Relaxed structures: LaCo2Si2

One point defect at a time was put into LaCo2Si2: Si vacancy; Co-on-Si antisite; Si-on-Co antisite. The perfect cell has 25 atoms. Its lattice was held, and the atoms relaxed.

LaCo2Si2 (I4/mmm), relaxed in r2SCAN (VASP):
{"group": "I4/mmm", "cell": {"a": 3.942, "c": 10.293}, "sites": [["Co", "4d", 0, 0.5, 0.25], ["La", "2a", 0, 0, 0], ["Si", "4e", 0, 0, 0.3594]]}

A neutral Si vacancy in LaCo2Si2 (I4/mmm), 25-atom cell, relaxed in r2SCAN (VASP):
{"group": "I4", "cell": {"a": 8.816, "c": 10.293}, "sites": [["Co", "4b", 0, 0.5, 0.0495], ["Co", "8c", 0.0999, 0.7975, 0.5541], ["Co", "8c", 0.1035, 0.7947, 0.0428], ["La", "2a", 0, 0, 0.8039], ["La", "8c", 0.0978, 0.2915, 0.2973], ["Si", "2a", 0, 0, 0.4529], ["Si", "8c", 0.099, 0.3013, 0.942], ["Si", "8c", 0.1005, 0.3018, 0.6591]]}

A neutral Si vacancy in LaCo2Si2 (I4/mmm), 25-atom cell, relaxed in PBEsol (VASP):
{"group": "I4", "cell": {"a": 8.786, "c": 10.082}, "sites": [["Co", "4b", 0, 0.5, 0.0491], ["Co", "8c", 0.1005, 0.7961, 0.5544], ["Co", "8c", 0.1016, 0.7991, 0.0445], ["La", "2a", 0, 0, 0.8012], ["La", "8c", 0.0981, 0.2907, 0.2977], ["Si", "2a", 0, 0, 0.4531], ["Si", "8c", 0.0984, 0.3013, 0.9374], ["Si", "8c", 0.1011, 0.3027, 0.6623]]}

A neutral Co-on-Si antisite in LaCo2Si2 (I4/mmm), 25-atom cell, relaxed in r2SCAN (VASP):
{"group": "I4", "cell": {"a": 8.816, "c": 10.293}, "sites": [["Co", "2a", 0, 0, 0.1977], ["Co", "4b", 0, 0.5, 0.0495], ["Co", "8c", 0.0972, 0.8017, 0.5477], ["Co", "8c", 0.0975, 0.8044, 0.052], ["La", "2a", 0, 0, 0.8018], ["La", "8c", 0.0996, 0.2981, 0.296], ["Si", "2a", 0, 0, 0.4254], ["Si", "8c", 0.1002, 0.2993, 0.945], ["Si", "8c", 0.1012, 0.2989, 0.6534]]}

A neutral Co-on-Si antisite in LaCo2Si2 (I4/mmm), 25-atom cell, relaxed in PBEsol (VASP):
{"group": "I4", "cell": {"a": 8.786, "c": 10.082}, "sites": [["Co", "2a", 0, 0, 0.1968], ["Co", "4b", 0, 0.5, 0.0492], ["Co", "8c", 0.0972, 0.8056, 0.051], ["Co", "8c", 0.0978, 0.8005, 0.5494], ["La", "2a", 0, 0, 0.7997], ["La", "8c", 0.0995, 0.2964, 0.2962], ["Si", "2a", 0, 0, 0.4279], ["Si", "8c", 0.1, 0.3002, 0.9396], ["Si", "8c", 0.1015, 0.3002, 0.6581]]}

A neutral Si-on-Co antisite in LaCo2Si2 (I4/mmm), 25-atom cell, relaxed in r2SCAN (VASP):
{"group": "I-4", "cell": {"a": 8.816, "c": 10.293}, "sites": [["Co", "2a", 0, 0, 0], ["Co", "8g", 0.099, 0.2975, 0.501], ["Co", "8g", 0.1025, 0.2977, 0.0003], ["La", "2d", 0, 0.5, 0.75], ["La", "8g", 0.0971, 0.7968, 0.2499], ["Si", "2b", 0, 0, 0.5], ["Si", "4f", 0, 0.5, 0.1024], ["Si", "8g", 0.0989, 0.7981, 0.8907], ["Si", "8g", 0.1043, 0.7924, 0.6182]]}

A neutral Si-on-Co antisite in LaCo2Si2 (I4/mmm), 25-atom cell, relaxed in PBEsol (VASP):
{"group": "I-4", "cell": {"a": 8.786, "c": 10.082}, "sites": [["Co", "2a", 0, 0, 0], ["Co", "8g", 0.0985, 0.2974, 0.5002], ["Co", "8g", 0.1023, 0.298, 0.0011], ["La", "2d", 0, 0.5, 0.75], ["La", "8g", 0.097, 0.7977, 0.2499], ["Si", "2b", 0, 0, 0.5], ["Si", "4f", 0, 0.5, 0.1075], ["Si", "8g", 0.0988, 0.7976, 0.8879], ["Si", "8g", 0.1045, 0.7917, 0.6213]]}
